Computed properties of In2Al5As5Sb2 (R3m)

The starting structure is that of AlAs (F-43m), with 2/7 of the Al replaced by In and 2/7 of the As replaced by Sb in one ordered arrangement.

How was it computed?
VASP relaxed the cell in PBE, with PBE PAW potentials (Al, As, In_d, Sb), a 450 eV cutoff, Gaussian smearing of 0.02 eV. A copy was also relaxed with the machine-learned potential PET-OMat-S.

Computing times, on virtual CPUs of a shared server
Method | k-points | One run
PBE (VASP) | 7×7×7 | 2.8 min on 8 CPUs
PET-OMat-S | n/a | under 1 s on 1 CPU
One run is the wall time to compute the 14-atom cell from scratch, at fixed geometry with those k-points, plus any analysis of its bands, orbitals and charges, which differs between methods.

Where are the atoms?
Trigonal, R3m (No. 160, hexagonal axes), with a = 4.247 Å, c = 72.720 Å
Al 3a (0, 0, 0.0008), 3a (0, 0, 0.7119), 3a (0, 0, 0.1451), 3a (0, 0, 0.8563), 3a (0, 0, 0.5675)
As 3a (0, 0, 0.6777), 3a (0, 0, 0.1111), 3a (0, 0, 0.8221), 3a (0, 0, 0.5333), 3a (0, 0, 0.9668)
In 3a (0, 0, 0.4312), 3a (0, 0, 0.2868)
Sb 3a (0, 0, 0.3920), 3a (0, 0, 0.2476)

In has 3 As at 2.64 and 1 Sb at 2.85 Å.

What does the calculation predict?
Method | Band gap (eV) | Formation energy (eV/atom) | Volume per atom (Å³) | Bulk modulus (GPa)
PBE | 0.27 | −0.306 | 27.04 | n/a
PET-OMat-S | n/a | −0.297 | 27.03 | 56

The PBE gap is so narrow that the bands may be crossed or inverted.

What is known of its stability?
At 0 K, PET-OMat-S finds no imaginary vibration in a supercell of 56 atoms.